Crystal record: BaPt2BiSb (P21/m)

BaPt2BiSb was modelled from BaAu2BiSb (P21/m) by replacing Au by Pt.

r2SCAN: meta-GGA DFT (VASP), gave the structure
PBEsol: plane-wave DFT (VASP), relaxed for itself
PET-OMat-S: machine-learned potential, relaxed for itself

Computing times, on virtual CPUs of a shared Intel Xeon server
Method | k-points | One run
r2SCAN (VASP) | 6×7×3 | not given
r2SCAN (GPAW) | 6×7×3 | 4.8 min on 8 CPUs
PBEsol (VASP) | 6×7×3 | not given
PET-OMat-S | n/a | under 1 s on 1 CPU
One run is the wall time to compute the 10-atom cell from scratch, at fixed geometry with those k-points, plus any analysis of its bands, orbitals and charges, which differs between methods.

In a related crystal, the density of states at E_F still moved on a denser k-mesh. The density of states is a broadened average over interpolated bands, and can be 20% or more from the value at the Fermi level itself.

The crystal is monoclinic (P21/m). Its primitive cell in JSON:
{"lattice_angstrom": [[4.9066, 0.0, -0.0136], [0.0, 4.8156, 0.0], [-0.2682, 0.0, 10.6914]], "species": ["Sb", "Sb", "Ba", "Ba", "Pt", "Pt", "Pt", "Pt", "Bi", "Bi"], "fractional": [[0.2917, 0.75, 0.8868], [0.7083, 0.25, 0.1132], [0.2458, 0.75, 0.2395], [0.7542, 0.25, 0.7605], [0.2535, 0.75, 0.6377], [0.7465, 0.25, 0.3623], [0.8086, 0.75, 0.0028], [0.1914, 0.25, 0.9972], [0.7501, 0.75, 0.5015], [0.2499, 0.25, 0.4985]]}

Property | Method and value
Formation energy (eV/atom) | r2SCAN gives −0.813, PBEsol gives −0.737, PET-OMat-S gives −0.717
Volume per atom (Å³) | r2SCAN gives 25.26, PBEsol gives 24.57, PET-OMat-S gives 25.87
Bulk modulus (GPa) | PET-OMat-S gives 78
Density of states at E_F (states/eV per atom) | r2SCAN gives 0.53, PBEsol gives 0.55

It has no band gap in r2SCAN.

At 0 K, PET-OMat-S finds no imaginary vibration in a supercell of 40 atoms.